Relaxed structures: Ru3NiSi4

Biaxial strain was applied to Ru3NiSi4 in the (100) plane. Positive strain is tensile. Indices refer to the conventional cell of the ordered crystal (Pm). The atoms and the rest of the lattice relaxed, so that the only stress is the imposed one.

Ru3NiSi4 (Pm), -1.2% biaxial strain in the (100) plane, relaxed in PBEsol (VASP):
{"group": "Pm", "cell": {"a": 5.687, "b": 2.917, "c": 6.162, "beta": 90.04}, "sites": [["Ni", "1b", 0.992, 0.5, 0.801], ["Ru", "1a", 0.0088, 0, 0.1952], ["Ru", "1a", 0.5094, 0, 0.3077], ["Ru", "1b", 0.4903, 0.5, 0.6929], ["Si", "1a", 0.1786, 0, 0.5614], ["Si", "1a", 0.6911, 0, 0.9447], ["Si", "1b", 0.3114, 0.5, 0.0495], ["Si", "1b", 0.8183, 0.5, 0.4477]]}

Ru3NiSi4 (Pm), -2.4% biaxial strain in the (100) plane, relaxed in PBEsol (VASP):
{"group": "Pm", "cell": {"a": 5.75, "b": 2.882, "c": 6.087, "beta": 90.04}, "sites": [["Ni", "1b", 0.9911, 0.5, 0.8028], ["Ru", "1a", 0.0095, 0, 0.1938], ["Ru", "1a", 0.5108, 0, 0.3083], ["Ru", "1b", 0.4891, 0.5, 0.6912], ["Si", "1a", 0.1781, 0, 0.5615], ["Si", "1a", 0.6916, 0, 0.9443], ["Si", "1b", 0.311, 0.5, 0.049], ["Si", "1b", 0.8187, 0.5, 0.449]]}

Ru3NiSi4 (Pm), -3.6% biaxial strain in the (100) plane, relaxed in PBEsol (VASP):
{"group": "Pm", "cell": {"a": 5.818, "b": 2.847, "c": 6.012, "beta": 90.05}, "sites": [["Ni", "1b", 0.9902, 0.5, 0.8044], ["Ru", "1a", 0.0101, 0, 0.1926], ["Ru", "1a", 0.5121, 0, 0.3087], ["Ru", "1b", 0.4879, 0.5, 0.6897], ["Si", "1a", 0.1781, 0, 0.5617], ["Si", "1a", 0.6923, 0, 0.9437], ["Si", "1b", 0.3104, 0.5, 0.0487], ["Si", "1b", 0.8188, 0.5, 0.4505]]}

Ru3NiSi4 (Pm), -3.6% biaxial strain in the (100) plane, other dimensions held, relaxed in PBEsol (VASP):
{"group": "Pm", "cell": {"a": 5.63, "b": 2.847, "c": 6.012, "beta": 90.04}, "sites": [["Ni", "1b", 0.9903, 0.5, 0.804], ["Ru", "1a", 0.01, 0, 0.1934], ["Ru", "1a", 0.5109, 0, 0.3079], ["Ru", "1b", 0.4887, 0.5, 0.6905], ["Si", "1a", 0.1758, 0, 0.562], ["Si", "1a", 0.691, 0, 0.9441], ["Si", "1b", 0.3124, 0.5, 0.0474], ["Si", "1b", 0.8209, 0.5, 0.4507]]}
